Relaxed structures from a DFT study of interstitial Ti in TeO2 (P41212)

They can include metastable forms and reference structures, such as a clean host or a free molecule. Learned potentials proposed many of the starting structures, and made any amorphous part.

A periodic cell (32 O, 16 Te and 1 Ti atoms, charge +1, net moment 1 μB), relaxed in DD-RSH-CAM:
49
Lattice="-9.6885 0 0 0 -9.6885 0 -4.8443 -4.8443 7.7035" pbc="T T T"
Ti -8.012 -9.341 0.004
Te -9.432 -4.676 0.016
Te -4.549 -9.634 0.097
Te -1.061 -9.297 0.342
O -3.075 -6.069 0.549
O -7.737 -1.377 0.451
O -7.916 -5.908 0.574
O -3.24 -1.311 0.618
O -8.41 -8.392 1.438
O -4.118 -3.687 1.415
O -8.924 -3.537 1.403
O -4.174 -8.464 1.476
Te -7.234 -6.878 2.013
Te -2.65 -2.464 2.011
Te -7.349 -2.414 1.985
Te -2.658 -7.036 2.066
O -6.105 -10.382 2.394
O -10.963 -10.554 2.532
O -10.949 -5.566 2.49
O -6.214 -5.174 2.482
O -3.752 -11.544 3.345
O -8.471 -11.426 3.279
O -8.484 -6.506 3.345
O -3.88 -6.414 3.309
Te -5.068 -9.785 3.791
Te -9.826 -9.94 3.864
Te -9.811 -5.041 3.865
Te -5.077 -4.835 3.917
O -11.387 -3.618 4.244
O -6.526 -8.477 4.304
O -11.365 -8.626 4.387
O -6.701 -3.554 4.357
O -5.674 -10.845 5.175
O -10.365 -6.121 5.248
O -5.701 -6.012 5.197
O -10.27 -11.029 5.284
Te -12.066 -12.266 5.605
Te -7.18 -12.073 5.699
Te -11.871 -7.541 5.792
Te -7.036 -7.437 5.771
O -13.316 -4.05 6.003
O -8.276 -9.083 6.345
O -13.152 -9.032 6.328
O -8.349 -13.754 6.466
O -5.837 -12.567 6.897
O -10.696 -8.054 7.127
O -5.854 -7.957 7.083
O -11.275 -13.08 7.165
Te -9.451 -9.601 7.665

A periodic cell (32 O, 16 Te and 1 Ti atoms), relaxed in DD-RSH-CAM:
49
Lattice="-9.6885 0 0 0 -9.6885 0 -4.8443 -4.8443 7.7035" pbc="T T T"
Te -4.671 -9.567 0.04
Te -9.428 -4.723 0.035
Ti -8.11 -9.35 0.114
Te -1.123 -9.236 0.297
O -2.98 -6.143 0.514
O -7.784 -1.379 0.465
O -8.039 -6.087 0.619
O -3.434 -1.299 0.714
O -4.247 -8.409 1.425
O -8.901 -3.629 1.445
O -4.025 -3.763 1.459
O -8.137 -8.555 1.67
Te -2.657 -7.133 2.039
Te -7.348 -2.426 2.033
Te -2.632 -2.374 2.008
Te -7.167 -6.897 2.065
O -6.242 -5.085 2.428
O -11.038 -10.422 2.515
O -6.084 -10.428 2.456
O -10.877 -5.664 2.474
O -8.573 -11.364 3.179
O -3.933 -6.311 3.235
O -3.703 -11.567 3.422
O -8.406 -6.534 3.415
Te -9.843 -9.887 3.846
Te -5.051 -9.779 3.819
Te -5.038 -4.814 3.825
Te -9.794 -5.084 3.858
O -11.361 -3.652 4.247
O -6.863 -3.393 4.163
O -6.443 -8.391 4.316
O -11.377 -8.613 4.433
O -5.73 -5.914 5.147
O -10.273 -11.007 5.237
O -5.713 -10.769 5.211
O -10.367 -6.145 5.256
Te -12.07 -12.326 5.612
Te -7.274 -12.042 5.626
Te -6.954 -7.357 5.8
Te -11.854 -7.55 5.854
O -13.247 -4.111 6.032
O -8.487 -13.691 6.389
O -13.082 -9.096 6.399
O -8.223 -9.052 6.372
O -5.874 -12.713 6.6
O -5.753 -7.936 7.062
O -11.239 -13.082 7.198
O -10.656 -8.072 7.165
Te -9.382 -9.609 7.676

A periodic cell (32 O, 16 Te and 1 Ti atoms, charge -1, net moment 1 μB), relaxed in DD-RSH-CAM:
49
Lattice="-9.6885 0 0 0 -9.6885 0 -4.8443 -4.8443 7.7035" pbc="T T T"
Te -4.746 -9.508 0.014
Te -9.41 -4.746 0.022
Ti -8.239 -9.265 0.081
Te -1.227 -9.297 0.386
O -7.703 -1.435 0.39
O -2.988 -6.155 0.531
O -8.065 -6.128 0.625
O -3.543 -1.315 0.743
O -4.304 -8.379 1.425
O -8.89 -3.662 1.432
O -4.049 -3.8 1.465
O -8.184 -8.531 1.738
Te -7.361 -2.388 1.936
Te -2.693 -2.395 1.988
Te -2.703 -7.144 2.068
Te -7.185 -6.953 2.076
O -6.263 -5.077 2.403
O -6.103 -10.399 2.46
O -10.853 -5.702 2.476
O -11.092 -10.461 2.566
O -8.586 -11.378 3.133
O -3.952 -6.282 3.232
O -3.756 -11.606 3.416
O -8.373 -6.527 3.465
Te -9.812 -9.887 3.799
Te -5.041 -9.81 3.82
Te -9.768 -5.081 3.841
Te -5.093 -4.765 3.805
O -11.299 -3.592 4.185
O -6.428 -8.415 4.339
O -6.847 -3.487 4.266
O -11.343 -8.588 4.438
O -5.699 -5.926 5.137
O -10.184 -10.957 5.24
O -5.666 -10.819 5.213
O -10.368 -6.093 5.268
Te -12.019 -12.309 5.579
Te -7.261 -12.079 5.674
Te -6.911 -7.335 5.801
Te -11.842 -7.537 5.862
O -13.217 -4.049 5.936
O -8.495 -13.668 6.387
O -13.029 -9.115 6.416
O -8.18 -9.055 6.41
O -5.901 -12.681 6.751
O -5.691 -7.926 7.039
O -11.124 -13.013 7.132
O -10.619 -8.076 7.146
Te -9.383 -9.631 7.656

A periodic cell (32 O, 16 Te and 1 Ti atoms, charge -2), relaxed in DD-RSH-CAM:
49
Lattice="-9.6885 0 0 0 -9.6885 0 -4.8443 -4.8443 7.7035" pbc="T T T"
Te -4.863 -9.377 0.009
Te -4.396 -4.381 0.181
O -7.532 -5.707 0.273
O -8.091 -1.12 0.607
O -3.394 -0.818 0.702
O -2.712 -5.664 0.774
O -9.295 -8.252 0.896
Ti -6.25 -6.61 0.912
O -4.479 -7.92 1.126
O -8.964 -3.599 1.352
Te -2.526 -2.043 1.848
Te -7.517 -2.296 1.925
O -10.788 -10.641 2.004
Te -2.354 -6.94 2.047
O -4.562 -3.792 2.016
Te -7.845 -8.246 2.239
O -5.864 -10.585 2.461
O -5.969 -5.852 2.569
O -10.524 -5.971 2.705
O -8.448 -11.426 3.43
O -3.394 -11.189 3.428
O -3.483 -6.369 3.401
Te -4.915 -4.906 3.717
Te -4.92 -9.84 3.832
Te -9.768 -9.769 4.075
O -6.412 -8.432 4.236
Te -9.614 -5.09 4.154
O -6.682 -3.671 4.173
O -11.501 -3.644 4.223
O -8.235 -6.331 4.346
O -11.264 -8.309 4.471
O -10.661 -10.987 5.192
O -5.548 -10.959 5.182
O -5.62 -6.098 5.22
Te -12.138 -12.237 5.528
O -8.664 -9.31 5.46
O -10.558 -5.886 5.535
Te -7.154 -12.263 5.575
Te -7.011 -7.334 5.627
Te -11.954 -7.363 5.907
O -13.207 -8.991 6.148
O -13.255 -4.339 6.173
O -8.664 -4.07 6.221
O -6.117 -13.044 6.856
O -11.044 -12.662 7.036
O -5.849 -8.241 7.027
O -10.877 -7.933 7.304
Te -4.796 -4.825 7.45
Te -14.247 -9.544 7.6

A periodic cell (32 O and 16 Te atoms), relaxed in DD-RSH-CAM:
48
Lattice="-9.6885 0 0 0 -9.6885 0 -4.8443 -4.8443 7.7035" pbc="T T T"
O -8.009 -5.978 0.539
O -3.159 -5.988 0.534
O -8.007 -1.143 0.538
O -3.162 -1.14 0.535
O -9.004 -8.402 1.38
O -4.162 -8.405 1.388
O -9.009 -3.558 1.389
O -4.159 -3.563 1.384
Te -7.485 -7.086 1.923
Te -2.64 -7.09 1.927
Te -7.486 -2.241 1.931
Te -2.638 -2.242 1.926
O -11.032 -10.368 2.472
O -6.185 -10.371 2.469
O -11.03 -5.529 2.47
O -6.188 -5.532 2.473
O -8.609 -11.417 3.305
O -3.765 -11.422 3.298
O -8.61 -6.58 3.297
O -3.768 -6.578 3.295
Te -9.906 -9.862 3.846
Te -5.06 -9.867 3.844
Te -9.903 -5.02 3.841
Te -5.056 -5.019 3.841
O -11.444 -8.545 4.387
O -6.594 -8.548 4.385
O -11.439 -3.703 4.389
O -6.594 -3.706 4.392
O -10.415 -10.967 5.233
O -5.568 -10.97 5.234
O -10.407 -6.122 5.232
O -5.569 -6.128 5.229
Te -11.949 -12.288 5.777
Te -7.108 -12.288 5.778
Te -11.95 -7.439 5.777
Te -7.106 -7.441 5.776
O -13.238 -8.979 6.331
O -8.396 -8.988 6.326
O -13.242 -4.143 6.32
O -8.395 -4.14 6.329
O -5.972 -12.801 7.149
O -10.824 -7.958 7.15
O -5.978 -7.957 7.147
O -10.825 -12.804 7.151
Te -9.525 -14.351 7.698
Te -14.371 -14.347 7.69
Te -14.372 -9.499 7.696
Te -9.526 -9.505 7.692
